Relaxed structures: FeSi2

In FeSi2, one Fe atom in 8 was replaced by Be, Ca or Sc. All runs used one cell of 24 atoms, in which the atoms and the lattice relaxed.

Be substituting for Fe in FeSi2 (P4/mmm), 1 in 8, relaxed in r2SCAN (our DFT code):
{"group": "I4/mmm", "cell": {"a": 7.552, "c": 10.273}, "sites": [["Be", "2a", 0, 0, 0], ["Fe", "2b", 0, 0, 0.5], ["Fe", "4c", 0, 0.5, 0], ["Fe", "8h", 0.2456, 0.2456, 0], ["Si", "16n", 0, 0.2501, 0.1382], ["Si", "16n", 0, 0.2502, 0.3663]]}

Be substituting for Fe in FeSi2 (P4/mmm), 1 in 8, relaxed in PBEsol (our DFT code):
{"group": "I4/mmm", "cell": {"a": 7.54, "c": 10.282}, "sites": [["Be", "2a", 0, 0, 0], ["Fe", "2b", 0, 0, 0.5], ["Fe", "4c", 0, 0.5, 0], ["Fe", "8h", 0.2451, 0.2451, 0], ["Si", "16n", 0, 0.2502, 0.366], ["Si", "16n", 0, 0.2508, 0.1386]]}

Be substituting for Fe in FeSi2 (P4/mmm), 1 in 8, relaxed in BEEF-vdW (VASP):
{"group": "I4/mmm", "cell": {"a": 7.599, "c": 10.344}, "sites": [["Be", "2a", 0, 0, 0], ["Fe", "2b", 0, 0, 0.5], ["Fe", "4c", 0, 0.5, 0], ["Fe", "8h", 0.2447, 0.2447, 0], ["Si", "16n", 0, 0.2499, 0.1394], ["Si", "16n", 0, 0.2502, 0.3653]]}

Be substituting for Fe in FeSi2 (P4/mmm), 1 in 8, relaxed in r2SCAN+rVV10 (our DFT code):
{"group": "I4/mmm", "cell": {"a": 7.537, "c": 10.267}, "sites": [["Be", "2a", 0, 0, 0], ["Fe", "2b", 0, 0, 0.5], ["Fe", "4c", 0, 0.5, 0], ["Fe", "8h", 0.2457, 0.2457, 0], ["Si", "16n", 0, 0.2501, 0.1383], ["Si", "16n", 0, 0.2502, 0.3661]]}

Be substituting for Fe in FeSi2 (P4/mmm), 1 in 8, relaxed in HSE06 (our DFT code):
{"group": "I4/mmm", "cell": {"a": 7.478, "c": 10.279}, "sites": [["Be", "2a", 0, 0, 0], ["Fe", "2b", 0, 0, 0.5], ["Fe", "4c", 0, 0.5, 0], ["Fe", "8h", 0.2464, 0.2464, 0], ["Si", "16n", 0, 0.249, 0.1386], ["Si", "16n", 0, 0.2501, 0.366]]}

Ca substituting for Fe in FeSi2 (P4/mmm), 1 in 8, spin-polarized, relaxed in r2SCAN (our DFT code) (doubtful):
{"group": "I4/mmm", "cell": {"a": 7.891, "c": 10.341}, "sites": [["Ca", "2a", 0, 0, 0], ["Fe", "2b", 0, 0, 0.5], ["Fe", "4c", 0, 0.5, 0], ["Fe", "8h", 0.2471, 0.2471, 0.5], ["Si", "16n", 0, 0.2503, 0.3701], ["Si", "16n", 0, 0.2806, 0.1442]]}

Ca substituting for Fe in FeSi2 (P4/mmm), 1 in 8, spin-polarized, relaxed in PBEsol (our DFT code):
{"group": "I4/mmm", "cell": {"a": 7.766, "c": 10.402}, "sites": [["Ca", "2a", 0, 0, 0], ["Fe", "2b", 0, 0, 0.5], ["Fe", "4c", 0, 0.5, 0], ["Fe", "8h", 0.2485, 0.2485, 0.5], ["Si", "16n", 0, 0.2477, 0.3696], ["Si", "16n", 0, 0.2772, 0.1461]]}

Ca substituting for Fe in FeSi2 (P4/mmm), 1 in 8, spin-polarized, relaxed in BEEF-vdW (VASP) (doubtful):
{"group": "I4/mmm", "cell": {"a": 7.881, "c": 10.442}, "sites": [["Ca", "2a", 0, 0, 0], ["Fe", "2b", 0, 0, 0.5], ["Fe", "4c", 0, 0.5, 0], ["Fe", "8h", 0.2487, 0.2487, 0.5], ["Si", "16n", 0, 0.2487, 0.3691], ["Si", "16n", 0, 0.2792, 0.1462]]}

Ca substituting for Fe in FeSi2 (P4/mmm), 1 in 8, spin-polarized, relaxed in r2SCAN+rVV10 (our DFT code):
{"group": "I4/mmm", "cell": {"a": 7.866, "c": 10.335}, "sites": [["Ca", "2a", 0, 0, 0], ["Fe", "2b", 0, 0, 0.5], ["Fe", "4c", 0, 0.5, 0], ["Fe", "8h", 0.2473, 0.2473, 0.5], ["Si", "16n", 0, 0.25, 0.37], ["Si", "16n", 0, 0.2802, 0.1444]]}

Sc substituting for Fe in FeSi2 (P4/mmm), 1 in 8, spin-polarized, relaxed in r2SCAN (our DFT code) (doubtful):
{"group": "I4/mmm", "cell": {"a": 7.793, "c": 10.361}, "sites": [["Fe", "2b", 0, 0, 0.5], ["Fe", "4c", 0, 0.5, 0], ["Fe", "8h", 0.2499, 0.2499, 0.5], ["Sc", "2a", 0, 0, 0], ["Si", "16n", 0, 0.2517, 0.3688], ["Si", "16n", 0, 0.2719, 0.1432]]}

Sc substituting for Fe in FeSi2 (P4/mmm), 1 in 8, spin-polarized, relaxed in PBEsol (our DFT code):
{"group": "I4/mmm", "cell": {"a": 7.673, "c": 10.436}, "sites": [["Fe", "2b", 0, 0, 0.5], ["Fe", "4c", 0, 0.5, 0], ["Fe", "8h", 0.2494, 0.2494, 0], ["Sc", "2a", 0, 0, 0], ["Si", "16n", 0, 0.2491, 0.3686], ["Si", "16n", 0, 0.2676, 0.1454]]}

Sc substituting for Fe in FeSi2 (P4/mmm), 1 in 8, spin-polarized, relaxed in BEEF-vdW (VASP) (doubtful):
{"group": "I4/mmm", "cell": {"a": 7.755, "c": 10.493}, "sites": [["Fe", "2b", 0, 0, 0.5], ["Fe", "4c", 0, 0.5, 0], ["Fe", "8h", 0.2491, 0.2491, 0], ["Sc", "2a", 0, 0, 0], ["Si", "16n", 0, 0.2499, 0.3678], ["Si", "16n", 0, 0.2683, 0.1459]]}

Sc substituting for Fe in FeSi2 (P4/mmm), 1 in 8, spin-polarized, relaxed in r2SCAN+rVV10 (our DFT code) (doubtful):
{"group": "I4/mmm", "cell": {"a": 7.769, "c": 10.358}, "sites": [["Fe", "2b", 0, 0, 0.5], ["Fe", "4c", 0, 0.5, 0], ["Fe", "8h", 0.25, 0.25, 0.5], ["Sc", "2a", 0, 0, 0], ["Si", "16n", 0, 0.2515, 0.3688], ["Si", "16n", 0, 0.2715, 0.1435]]}
